Relaxed structures: SnGe

In SnGe, every Sn atom was replaced by Ti or Ta. Each began in the structure of SnGe, and the atoms and the lattice relaxed within its symmetry.

SnGe (P63mc), relaxed in PW91 (GPAW):
{"group": "P6_3mc", "cell": {"a": 4.37, "c": 7.188}, "sites": [["Ge", "2b", "1/3", "2/3", 0.0001], ["Sn", "2b", "1/3", "2/3", 0.3749]]}

TiGe (P63/mmc), relaxed in PW91 (GPAW):
{"group": "P6_3/mmc", "cell": {"a": 4.441, "c": 5.061}, "sites": [["Ge", "2d", "1/3", "2/3", 0.75], ["Ti", "2c", "1/3", "2/3", 0.25]]}

TaGe (P63/mmc), unstable to distortion according to a learned potential, relaxed in PW91 (GPAW):
{"group": "P6_3/mmc", "cell": {"a": 4.479, "c": 5.12}, "sites": [["Ge", "2d", "1/3", "2/3", 0.75], ["Ta", "2c", "1/3", "2/3", 0.25]]}

TiGe (P63mc), held on the lattice of SnGe, relaxed in PBE (VASP):
{"group": "P6_3mc", "cell": {"a": 4.386, "c": 7.191}, "sites": [["Ge", "2b", "1/3", "2/3", 0.997], ["Ti", "2b", "1/3", "2/3", 0.378]]}

TiGe (P63mc), held on the lattice of SnGe, relaxed in PW91 (GPAW):
{"group": "P6_3mc", "cell": {"a": 4.374, "c": 7.178}, "sites": [["Ge", "2b", "1/3", "2/3", 0.9971], ["Ti", "2b", "1/3", "2/3", 0.3779]]}
